Relaxed structures: B3P2As

In B3P2As, every As atom was replaced by N or Sb. Each began in the structure of B3P2As, and the atoms and the lattice relaxed within its symmetry.

B3P2As (Cmc21), relaxed in PBEsol (VASP):
{"group": "Cmc2_1", "cell": {"a": 3.239, "b": 16.842, "c": 5.371}, "sites": [["As", "4a", 0, 0.0567, 0.6268], ["B", "4a", 0, 0.0599, 0.0103], ["B", "4a", 0, 0.2774, 0.4964], ["B", "4a", 0, 0.3842, 0.992], ["P", "4a", 0, 0.2765, 0.1234], ["P", "4a", 0, 0.3861, 0.6262]]}

B3P2N (Cmc21), relaxed in r2SCAN (VASP):
{"group": "Cmc2_1", "cell": {"a": 3.005, "b": 15.578, "c": 4.964}, "sites": [["B", "4a", 0, 0.043, 0.9707], ["B", "4a", 0, 0.2776, 0.5094], ["B", "4a", 0, 0.4049, 0.0203], ["N", "4a", 0, 0.0483, 0.6228], ["P", "4a", 0, 0.284, 0.1303], ["P", "4a", 0, 0.3959, 0.6215]]}

B3P2N (Cmc21), relaxed in PBEsol (VASP):
{"group": "Cmc2_1", "cell": {"a": 2.992, "b": 15.554, "c": 4.941}, "sites": [["B", "4a", 0, 0.0428, 0.9675], ["B", "4a", 0, 0.2775, 0.5102], ["B", "4a", 0, 0.4061, 0.0223], ["N", "4a", 0, 0.0479, 0.6233], ["P", "4a", 0, 0.2848, 0.1297], ["P", "4a", 0, 0.3958, 0.622]]}

B3P2Sb (Cmc21), relaxed in r2SCAN (VASP):
{"group": "Cmc2_1", "cell": {"a": 3.348, "b": 17.527, "c": 5.569}, "sites": [["B", "4a", 0, 0.0672, 0.0264], ["B", "4a", 0, 0.2772, 0.4935], ["B", "4a", 0, 0.3759, 0.9792], ["P", "4a", 0, 0.2746, 0.12], ["P", "4a", 0, 0.3812, 0.6282], ["Sb", "4a", 0, 0.0584, 0.6276]]}

B3P2Sb (Cmc21), relaxed in PBEsol (VASP):
{"group": "Cmc2_1", "cell": {"a": 3.337, "b": 17.469, "c": 5.547}, "sites": [["B", "4a", 0, 0.0672, 0.4729], ["B", "4a", 0, 0.277, 0.0072], ["B", "4a", 0, 0.3757, 0.5209], ["P", "4a", 0, 0.2743, 0.3795], ["P", "4a", 0, 0.3812, 0.8723], ["Sb", "4a", 0, 0.0583, 0.8724]]}

B3P2Sb (Cmc21), held on the lattice of B3P2As, relaxed in r2SCAN (VASP):
{"group": "Cmc2_1", "cell": {"a": 3.246, "b": 16.88, "c": 5.386}, "sites": [["B", "4a", 0, 0.0672, 0.0277], ["B", "4a", 0, 0.2769, 0.4919], ["B", "4a", 0, 0.3756, 0.9785], ["P", "4a", 0, 0.2739, 0.1214], ["P", "4a", 0, 0.3815, 0.6273], ["Sb", "4a", 0, 0.0582, 0.6282]]}

B3P2Sb (Cmc21), held on the lattice of B3P2As, relaxed in PBEsol (VASP):
{"group": "Cmc2_1", "cell": {"a": 3.239, "b": 16.842, "c": 5.371}, "sites": [["B", "4a", 0, 0.0672, 0.0284], ["B", "4a", 0, 0.2768, 0.4913], ["B", "4a", 0, 0.3753, 0.9783], ["P", "4a", 0, 0.2736, 0.1219], ["P", "4a", 0, 0.3814, 0.6267], ["Sb", "4a", 0, 0.0582, 0.6283]]}
